Computed properties of VNi2Si3 (Fmmm)

VNi2Si3 was derived from VNi2Si3 (P-4m2; itself made from NiSi2 by substitution) by rearranging the Si and V atoms into a pattern of space group Fmmm.

Structure relaxed by r2SCAN in the program VASP. Also run on that structure: PBEsol+SOC (VASP) and v2-sregTM (VASP). Relaxed separately: PBEsol (VASP).

Computing times, on virtual CPUs of a shared Intel Xeon server
Method | k-points | One run
r2SCAN (VASP) | 6×6×6 | not given
r2SCAN (GPAW) | 6×6×6 | 18 min on 8 CPUs
PBEsol (VASP) | 6×6×6 | not given
PBEsol+SOC (VASP) | 6×6×6 | not given
v2-sregTM (VASP) | 6×6×6 | not given
PBEsol+DMFT (w2dynamics) | 8×8×8 | not given
One run is the wall time to compute the 12-atom cell from scratch, at fixed geometry with those k-points, plus any analysis of its bands, orbitals and charges, which differs between methods. DMFT's k-points and times are for primitive cells, which can have fewer atoms, and one run covers its bands and all the iterations of its loop.

r2SCAN tends to overstate a metal's moments. v2-sregTM is a simplified and regularised form of Tao and Mo's meta-GGA. The density of states is a broadened average over interpolated bands, and can be 20% or more from the value at the Fermi level itself. Bulk VNi2Si3 (Fmmm order) was computed with parallel spins. At its relaxed geometry under PBEsol, one antiparallel start ends about 25 meV per magnetic atom higher, and no other order was tried. That test may not hold for r2SCAN, which finds much larger moments. In r2SCAN another ordering, of space group I-42d, lies 50 meV/atom lower.

Property | Method and value
Formation energy (eV/atom) | r2SCAN gives −0.303, PBEsol gives −0.352
Spin moment per atom (μB) | r2SCAN gives 0.16, PBEsol gives 0.12, PBEsol+SOC gives 0.12, v2-sregTM gives 0.15
Volume per atom (Å³) | r2SCAN gives 13.31, PBEsol gives 13.24
Density of states within 0.4 eV of E_F (states/eV per atom) | r2SCAN gives 0.34, PBEsol gives 0.50, PBEsol+SOC gives 0.50, v2-sregTM gives 0.44

It has no band gap in r2SCAN, and the states at the Fermi level are mainly V d and Ni d. The machine-learned potential SevenNet-l3i5 has no result, as it relaxes the crystal to another structure. Dynamical mean-field theory (PBEsol+DMFT in w2dynamics; U = 8.5 eV and J = 0.93 eV on Ni d; U = 4.9 eV and J = 0.64 eV on V d) describes the paramagnet at 600 K. Such results depend on U and J. The paramagnet is a metal whose quasiparticles are damped, so its mass enhancement is rough. It has a mass enhancement of 1.6 and unscreened d moments of up to 0.7 μB.

{"space_group": "Fmmm (No. 69)", "abc_angstrom": [7.55, 7.777, 10.883], "angles": [90, 90, 90], "sites": [["Si", "16j", 0.25, 0.25, 0.1273], ["Si", "8i", 0, 0, 0.1242], ["V", "8i", 0, 0, 0.3821], ["Ni", "8d", 0.25, 0, 0.25], ["Ni", "8h", 0, 0.2414, 0]]}